Tetragonal LaYPt4Sn4 from first principles

This crystal was built from LaYPt4Si4 (P4mm; itself made from YIr2Si2 by substitution) by replacing Si by Sn.

Method
PBEsol: plane-wave DFT (our DFT code), gave the structure
PET-MAD-S 1.6: machine-learned potential, relaxed for itself
r2SCAN: meta-GGA DFT (VASP), at the PBEsol geometry

Computing times, on virtual CPUs of a shared Intel Xeon (Granite Rapids) server
Method | k-points | One run
PBEsol (our DFT code) | 7×7×3 | 89 s on 1 CPU
r2SCAN (VASP) | 7×7×3 | not given
PET-MAD-S 1.6 | n/a | under 1 s on 1 CPU
One run is the wall time to compute the 10-atom cell from scratch, at fixed geometry with those k-points, plus any analysis of its bands, orbitals and charges, which differs between methods.

A machine-learned potential finds that this structure, once disturbed, distorts and gains at least 20 meV per atom. The density of states is a broadened average over interpolated bands, and can be 20% or more from the value at the Fermi level itself.

Structure
data_LaYPt4Sn4
_symmetry_space_group_name_H-M 'P4mm'
_symmetry_Int_Tables_number 99
_cell_length_a 4.53
_cell_length_b 4.53
_cell_length_c 10.651
_cell_angle_alpha 90
_cell_angle_beta 90
_cell_angle_gamma 90
loop_
_atom_site_label
_atom_site_fract_x
_atom_site_fract_y
_atom_site_fract_z
Sn1 0 0.5 0.5018
Sn2 0 0 0.1263
Sn3 0.5 0.5 0.8686
Y1 0 0 0.7676
La1 0.5 0.5 0.2435
Pt1 0 0 0.3693
Pt2 0.5 0.5 0.6296
Pt3 0 0.5 0.9958

Properties
Property | Method and value
Formation energy (eV/atom) | PBEsol gives −0.846, PET-MAD-S 1.6 gives −0.901
Volume per atom (Å³) | PBEsol gives 21.86, PET-MAD-S 1.6 gives 22.20
Density of states at E_F (states/eV per atom) | PBEsol gives 0.58, r2SCAN gives 0.46

It has no band gap in PBEsol.

Stability
At 0 K, PET-MAD-S 1.6 finds it unstable, with imaginary vibration at the zone centre (down to 37i cm⁻¹).